Relaxed structures: InGaSSe

Biaxial strain was applied to InGaSSe in the (0001) plane. Positive strain is tensile. Indices refer to the conventional cell of the ordered crystal (P3m1). The atoms and the rest of the lattice relaxed, so that the only stress is the imposed one.

InGaSSe (P3m1), relaxed in PBE+D3(BJ) (GPAW):
{"group": "P3m1", "cell": {"a": 3.817, "c": 16.003}, "sites": [["Ga", "1c", "2/3", "1/3", 0.0691], ["Ga", "1c", "2/3", "1/3", 0.9156], ["In", "1b", "1/3", "2/3", 0.421], ["In", "1b", "1/3", "2/3", 0.5946], ["S", "1a", 0, 0, 0.8538], ["S", "1c", "2/3", "1/3", 0.6705], ["Se", "1a", 0, 0, 0.142], ["Se", "1c", "2/3", "1/3", 0.3335]]}

InGaSSe (P3m1), -3% biaxial strain in the (0001) plane, relaxed in PBE+D3(BJ) (GPAW):
{"group": "P3m1", "cell": {"a": 3.703, "c": 16.324}, "sites": [["Ga", "1c", "2/3", "1/3", 0.0679], ["Ga", "1c", "2/3", "1/3", 0.9177], ["In", "1b", "1/3", "2/3", 0.4225], ["In", "1b", "1/3", "2/3", 0.5922], ["S", "1a", 0, 0, 0.8533], ["S", "1c", "2/3", "1/3", 0.6708], ["Se", "1a", 0, 0, 0.1428], ["Se", "1c", "2/3", "1/3", 0.3328]]}

InGaSSe (P3m1), -1.5% biaxial strain in the (0001) plane, relaxed in PBE+D3(BJ) (GPAW):
{"group": "P3m1", "cell": {"a": 3.76, "c": 16.169}, "sites": [["Ga", "1c", "2/3", "1/3", 0.0685], ["Ga", "1c", "2/3", "1/3", 0.9167], ["In", "1b", "1/3", "2/3", 0.4218], ["In", "1b", "1/3", "2/3", 0.5934], ["S", "1a", 0, 0, 0.8536], ["S", "1c", "2/3", "1/3", 0.6706], ["Se", "1a", 0, 0, 0.1423], ["Se", "1c", "2/3", "1/3", 0.3332]]}

InGaSSe (P3m1), +1.5% biaxial strain in the (0001) plane, relaxed in PBE+D3(BJ) (GPAW):
{"group": "P3m1", "cell": {"a": 3.875, "c": 15.827}, "sites": [["Ga", "1c", "2/3", "1/3", 0.0698], ["Ga", "1c", "2/3", "1/3", 0.9144], ["In", "1b", "1/3", "2/3", 0.4202], ["In", "1b", "1/3", "2/3", 0.5959], ["S", "1a", 0, 0, 0.854], ["S", "1c", "2/3", "1/3", 0.6705], ["Se", "1a", 0, 0, 0.1416], ["Se", "1c", "2/3", "1/3", 0.3337]]}

InGaSSe (P3m1), +3% biaxial strain in the (0001) plane, relaxed in PBE+D3(BJ) (GPAW):
{"group": "P3m1", "cell": {"a": 3.932, "c": 15.635}, "sites": [["Ga", "1c", "2/3", "1/3", 0.0705], ["Ga", "1c", "2/3", "1/3", 0.9129], ["In", "1b", "1/3", "2/3", 0.4193], ["In", "1b", "1/3", "2/3", 0.5973], ["S", "1a", 0, 0, 0.8541], ["S", "1c", "2/3", "1/3", 0.6707], ["Se", "1a", 0, 0, 0.1414], ["Se", "1c", "2/3", "1/3", 0.3338]]}

InGaSSe (P3m1), +3% biaxial strain in the (0001) plane, other dimensions held, relaxed in PBE+D3(BJ) (GPAW):
{"group": "P3m1", "cell": {"a": 3.932, "c": 16.003}, "sites": [["Ga", "1c", "2/3", "1/3", 0.0693], ["Ga", "1c", "2/3", "1/3", 0.9149], ["In", "1b", "1/3", "2/3", 0.4206], ["In", "1b", "1/3", "2/3", 0.5952], ["S", "1a", 0, 0, 0.8568], ["S", "1c", "2/3", "1/3", 0.6673], ["Se", "1a", 0, 0, 0.139], ["Se", "1c", "2/3", "1/3", 0.3366]]}
